Crystal record: MgPt2Si2 (Cmcm)

MgPt2Si2 was built from MgNi2Si2 (Cmcm) by replacing Ni by Pt.

Method
r2SCAN: meta-GGA DFT (VASP), gave the structure
MACE-MPA-0: machine-learned potential, relaxed for itself

Computing times, on virtual CPUs of a shared AMD EPYC server
Method | k-points | One run
r2SCAN (VASP) | 9×9×4 | not given
r2SCAN (GPAW) | 9×9×4 | 3.8 min on 8 CPUs
r2SCAN-L (VASP) | 9×9×4 | not given
HSE06 (VASP) | 8×8×4 | not given
MACE-MPA-0 | n/a | under 1 s on 1 CPU
One run is the wall time to compute the 10-atom cell from scratch, at fixed geometry with those k-points, plus any analysis of its bands, orbitals and charges, which differs between methods. HSE06 (VASP) takes its exact exchange from every second k-point along each axis.

The density of states is a broadened average over interpolated bands, and can be 20% or more from the value at the Fermi level itself.

Structure
The crystal is orthorhombic (Cmcm). Its primitive cell in POSCAR format:
MgPt2Si2
1.0
3.4303 -2.7269 0
3.4303 2.7269 0
0 0 8.7751
Mg Si Pt
2 4 4
Direct
0.7982 0.2018 0.25
0.2018 0.7982 0.75
0.6873 0.3127 0.6128
0.3127 0.6873 0.3872
0.3127 0.6873 0.1128
0.6873 0.3127 0.8872
0.21 0.21 0
0.79 0.79 0
0.79 0.79 0.5
0.21 0.21 0.5

Stability
At 0 K, MACE-MPA-0 finds no imaginary vibration in a supercell of 40 atoms.

Properties
Property | Method and value
Formation energy (eV/atom) | r2SCAN gives −0.718, MACE-MPA-0 gives −0.692
Volume per atom (Å³) | r2SCAN gives 16.42, MACE-MPA-0 gives 16.76
Bulk modulus (GPa) | MACE-MPA-0 gives 142
Density of states within 0.4 eV of E_F (states/eV per atom) | r2SCAN gives 0.24

It has no band gap in r2SCAN. It has none in HSE06 either.